Relaxed structures: NbCo2Al3

In NbCo2Al3, a fraction x of the Nb atoms was replaced by Ta. Every composition used one cell of 12 atoms with 2 of these sites, and the atoms and the lattice relaxed.

NbCo2Al3 (P4/mmm), relaxed in OFR2 (VASP):
{"group": "P4/mmm", "cell": {"a": 2.827, "c": 9.661}, "sites": [["Al", "1d", 0.5, 0.5, 0.5], ["Al", "2h", 0.5, 0.5, 0.2089], ["Co", "2g", 0, 0, 0.353], ["Nb", "1a", 0, 0, 0]]}

NbCo2Al3 (P4/mmm), relaxed in AM05 (SIESTA):
{"group": "P4/mmm", "cell": {"a": 2.835, "c": 9.656}, "sites": [["Al", "1d", 0.5, 0.5, 0.5], ["Al", "2h", 0.5, 0.5, 0.2082], ["Co", "2g", 0, 0, 0.3525], ["Nb", "1a", 0, 0, 0]]}

TaNbCo4Al6 (I4/mmm), relaxed in LDA (VASP):
{"group": "I4/mmm", "cell": {"a": 3.972, "c": 19.219}, "sites": [["Al", "4d", 0, 0.5, 0.25], ["Al", "8g", 0, 0.5, 0.1048], ["Co", "4e", 0, 0, 0.1766], ["Co", "4e", 0, 0, 0.3235], ["Nb", "2b", 0, 0, 0.5], ["Ta", "2a", 0, 0, 0]]}

TaNbCo4Al6 (I4/mmm), relaxed in OFR2 (VASP):
{"group": "I4/mmm", "cell": {"a": 3.995, "c": 19.352}, "sites": [["Al", "4d", 0, 0.5, 0.25], ["Al", "8g", 0, 0.5, 0.1045], ["Co", "4e", 0, 0, 0.1766], ["Co", "4e", 0, 0, 0.3235], ["Nb", "2b", 0, 0, 0.5], ["Ta", "2a", 0, 0, 0]]}

TaNbCo4Al6 (I4/mmm), relaxed in AM05 (SIESTA):
{"group": "I4/mmm", "cell": {"a": 4.004, "c": 19.348}, "sites": [["Al", "4d", 0, 0.5, 0.25], ["Al", "8g", 0, 0.5, 0.1041], ["Co", "4e", 0, 0, 0.1763], ["Co", "4e", 0, 0, 0.3238], ["Nb", "2b", 0, 0, 0.5], ["Ta", "2a", 0, 0, 0]]}

TaCo2Al3 (P4/mmm), relaxed in HSE06 (our DFT code):
{"group": "P4/mmm", "cell": {"a": 2.821, "c": 9.708}, "sites": [["Al", "1d", 0.5, 0.5, 0.5], ["Al", "2h", 0.5, 0.5, 0.2095], ["Co", "2g", 0, 0, 0.354], ["Ta", "1a", 0, 0, 0]]}
